Crystal record: TmVRh (Pnma)

The starting structure is that of TmRuSi (Pnma), with Si replaced by V, and Ru replaced by Rh.

VASP relaxed the atoms and the lattice in PBE, with PBE PAW potentials (V_pv, Rh_pv, Tm_3), a 520 eV cutoff, Gaussian smearing of 0.1 eV and 4×6×4 k-points along the computed cell's own vectors. The spins are collinear and spin–orbit coupling is left out, so no moment has an orbital part. An atom's moment is the part within a sphere round it, so the atoms' moments needn't add up to the cell's.

Computing times, on virtual CPUs of a shared Intel Xeon server
Method | k-points | Work | Runs | Total CPU time
PBE (VASP) | 4×6×4 | 1 cell of 12 atoms, relaxed | 6 | 6.5 h
A total includes any relaxation, mostly from another method's geometry, and further runs for band edges, spin states, other properties or references, whose cells and meshes can differ.

The 4f electrons of Tm are frozen in the core, as in Tm³⁺, so no computed moment includes theirs. By Hund's rules the free ion has 7 μB, from spin and orbit together, and a crystal's field can lower that. The PBE formation energy is against the pure elements, each relaxed by the same method, and has no fitted corrections. In a test on known compounds, such values lay typically 0.05 eV per atom from measured enthalpies, and over 0.18 in one case of ten. It doesn't show whether the crystal is stable against other compounds.

Property | Method and value
Net spin moment of the 12-atom cell, without the 4f electrons of Tm | PBE gives 0.00 μB
Formation energy | PBE gives −0.406 eV/atom
Volume | PBE gives 18.69 Å³ per atom

In PBE the state given has no atom with a moment of 0.1 μB or more, and no gap or one of under 0.1 eV. Its spins started with sizes of 2.5 μB on V. The crystal was first relaxed from a start with parallel spins, and two other patterns of signs were then tried at that geometry. Both ended with much the same moments as the first. An order that wasn't tried may lie lower. The relaxation kept the symmetry of the atoms and their starting spins. Any distortions of under 0.02 Å were then averaged out.

The crystal is orthorhombic (Pnma). Its 12-atom cell in POSCAR format:
TmVRh
1.0
6.896 0 0
0 4.2844 0
0 0 7.5912
V Rh Tm
4 4 4
Direct
0.3513 0.25 0.0746
0.6487 0.75 0.9254
0.8513 0.25 0.4254
0.1487 0.75 0.5746
0.7981 0.75 0.5913
0.2019 0.25 0.4087
0.2981 0.75 0.9087
0.7019 0.25 0.0913
0.9906 0.25 0.8158
0.0094 0.75 0.1842
0.4906 0.25 0.6842
0.5094 0.75 0.3158

Spin moments in μB, without the 4f electrons of Tm, in the same order of atoms:
PBE: 0.00 0.00 0.00 0.00 0.00 0.00 0.00 0.00 0.00 0.00 0.00 0.00